Relaxed structures: Ag5Al

In Ag5Al, one Al atom in 6 was replaced by Si or Sn. All runs used one cell of 36 atoms, in which the atoms and the lattice relaxed.

Ag5Al (Cm), relaxed in r2SCAN:
{"group": "Cm", "cell": {"a": 10.598, "b": 2.93, "c": 6.786, "beta": 106.03}, "sites": [["Ag", "2a", 0.0357, 0, 0.6012], ["Ag", "2a", 0.1544, 0.5, 0.3298], ["Ag", "2a", 0.314, 0, 0.6732], ["Ag", "2a", 0.3683, 0, 0.2554], ["Ag", "2a", 0.4935, 0.5, 0.9947], ["Al", "2a", 0.2044, 0.5, 0.933]]}

Ag5Al (Cm), relaxed in PBEsol:
{"group": "Cm", "cell": {"a": 10.479, "b": 2.906, "c": 6.712, "beta": 106.02}, "sites": [["Ag", "2a", 0.0363, 0, 0.6017], ["Ag", "2a", 0.1541, 0.5, 0.3297], ["Ag", "2a", 0.3146, 0, 0.672], ["Ag", "2a", 0.3682, 0, 0.2562], ["Ag", "2a", 0.4927, 0.5, 0.995], ["Al", "2a", 0.2042, 0.5, 0.9326]]}

Si substituting for Al in Ag5Al (Cm), 1 in 6, relaxed in r2SCAN:
36
Lattice="-3.3225 -4.3684 -6.6021 3.3225 -4.3684 6.6021 -10.609 0 -0.1751" pbc="T T T"
Ag -13.896 -4.368 -6.74
Si -10.923 -4.368 -6.315
Ag -7.279 -4.368 -4.523
Ag -9.788 -5.825 -4.088
Ag -9.788 -2.912 -4.088
Ag -4.482 -4.368 -4.009
Ag -11.6 -7.278 -2.349
Ag -6.284 -5.827 -2.257
Ag -11.6 -4.368 -2.333
Ag -6.284 -2.91 -2.257
Ag -11.6 -1.459 -2.349
Ag -8.717 -7.286 -1.832
Ag -8.705 -4.368 -1.814
Ag -8.717 -1.451 -1.832
Ag -3.41 -5.823 -1.727
Ag -3.41 -2.914 -1.727
Ag -10.547 -5.828 -0.131
Ag -10.547 -2.909 -0.131
Ag -5.243 -7.283 -0.039
Ag -5.259 -4.368 -0.044
Ag -5.243 -1.454 -0.039
Al -7.618 -5.855 0.298
Al -7.618 -2.882 0.298
Al -2.303 -7.271 0.395
Al -2.298 -4.368 0.398
Al -2.303 -1.465 0.395
Ag -9.272 -7.287 1.987
Ag -9.277 -4.368 1.98
Ag -9.272 -1.45 1.987
Ag -3.971 -5.823 2.076
Ag -3.971 -2.914 2.076
Ag -6.484 -4.368 2.491
Ag -1.164 -5.826 2.593
Ag -1.164 -2.911 2.593
Ag -2.957 -4.368 4.338
Ag -0.089 -4.368 4.878

Si substituting for Al in Ag5Al (Cm), 1 in 6, relaxed in PBEsol:
36
Lattice="-3.2826 -4.3409 -6.5149 3.2826 -4.3409 6.5149 -10.4864 0 -0.1704" pbc="T T T"
Ag -13.719 -4.341 -6.654
Si -10.794 -4.341 -6.22
Ag -7.206 -4.341 -4.459
Ag -9.68 -5.785 -4.036
Ag -4.433 -4.341 -3.954
Ag -9.68 -2.897 -4.036
Ag -11.463 -7.233 -2.321
Ag -11.464 -4.341 -2.308
Ag -11.463 -1.449 -2.321
Ag -6.211 -5.79 -2.229
Ag -6.211 -2.891 -2.229
Ag -8.61 -7.239 -1.802
Ag -8.601 -4.341 -1.789
Ag -8.61 -1.442 -1.802
Ag -3.365 -5.787 -1.703
Ag -3.365 -2.894 -1.703
Ag -10.422 -5.791 -0.134
Ag -10.422 -2.891 -0.134
Ag -5.18 -7.239 -0.043
Ag -5.189 -4.341 -0.047
Ag -5.18 -1.443 -0.043
Al -7.524 -5.815 0.302
Al -7.524 -2.867 0.302
Al -2.273 -7.229 0.398
Al -2.27 -4.341 0.401
Al -2.273 -1.453 0.398
Ag -9.174 -7.242 1.961
Ag -9.18 -4.341 1.959
Ag -9.174 -1.44 1.961
Ag -3.937 -5.787 2.054
Ag -3.937 -2.895 2.054
Ag -6.412 -4.341 2.462
Ag -1.155 -5.789 2.561
Ag -1.155 -2.893 2.561
Ag -2.928 -4.341 4.283
Ag -0.084 -4.341 4.813

Sn substituting for Al in Ag5Al (Cm), 1 in 6, relaxed in r2SCAN:
36
Lattice="-3.3347 -4.402 -6.6291 3.3347 -4.402 6.6291 -10.6475 0 -0.176" pbc="T T T"
Ag -3.328 -4.402 -6.574
Sn -10.982 -4.402 -6.332
Ag -7.321 -4.402 -4.533
Ag -9.821 -5.898 -4.106
Ag -9.821 -2.906 -4.106
Ag -4.526 -4.402 -4.015
Ag -11.636 -7.339 -2.342
Ag -6.311 -5.875 -2.255
Ag -11.621 -4.402 -2.347
Ag -6.311 -2.929 -2.255
Ag -11.636 -1.464 -2.342
Ag -8.773 -7.314 -1.903
Ag -8.773 -1.49 -1.903
Ag -8.743 -4.402 -1.839
Ag -3.406 -5.858 -1.745
Ag -3.406 -2.946 -1.745
Ag -5.175 -7.305 -0.054
Ag -10.577 -5.872 -0.13
Ag -5.253 -4.402 -0.051
Ag -10.577 -2.932 -0.13
Ag -5.175 -1.498 -0.054
Al -7.65 -5.824 0.297
Al -7.65 -2.98 0.297
Al -2.311 -7.326 0.402
Al -2.301 -4.402 0.397
Al -2.311 -1.478 0.402
Ag -9.328 -4.402 2.008
Ag -9.369 -7.301 2.063
Ag -3.982 -5.862 2.091
Ag -3.982 -2.942 2.091
Ag -9.369 -1.503 2.063
Ag -6.516 -4.402 2.483
Ag -1.185 -5.87 2.597
Ag -1.185 -2.934 2.597
Ag -2.938 -4.402 4.331
Ag -0.071 -4.402 4.878

Sn substituting for Al in Ag5Al (Cm), 1 in 6, relaxed in PBEsol:
36
Lattice="-3.2957 -4.3758 -6.5397 3.2957 -4.3758 6.5397 -10.5218 0 -0.1743" pbc="T T T"
Ag -3.276 -4.376 -6.493
Sn -10.846 -4.376 -6.236
Ag -7.247 -4.376 -4.469
Ag -9.709 -5.863 -4.049
Ag -4.475 -4.376 -3.961
Ag -9.709 -2.888 -4.049
Ag -11.5 -7.297 -2.317
Ag -11.486 -4.376 -2.325
Ag -11.5 -1.455 -2.317
Ag -6.237 -5.839 -2.229
Ag -6.237 -2.912 -2.229
Ag -8.664 -7.273 -1.869
Ag -8.664 -1.479 -1.869
Ag -8.637 -4.376 -1.815
Ag -3.363 -5.824 -1.722
Ag -3.363 -2.928 -1.722
Ag -5.113 -7.264 -0.058
Ag -10.449 -5.836 -0.137
Ag -5.183 -4.376 -0.056
Ag -10.449 -2.916 -0.137
Ag -5.113 -1.488 -0.058
Al -7.552 -5.792 0.298
Al -7.552 -2.959 0.298
Al -2.278 -7.285 0.404
Al -2.272 -4.376 0.396
Al -2.278 -1.466 0.404
Ag -9.265 -7.258 2.028
Ag -9.227 -4.376 1.979
Ag -9.265 -1.494 2.028
Ag -3.946 -5.827 2.065
Ag -3.946 -2.925 2.065
Ag -6.441 -4.376 2.453
Ag -1.174 -5.834 2.564
Ag -1.174 -2.917 2.564
Ag -2.909 -4.376 4.275
Ag -0.068 -4.376 4.812
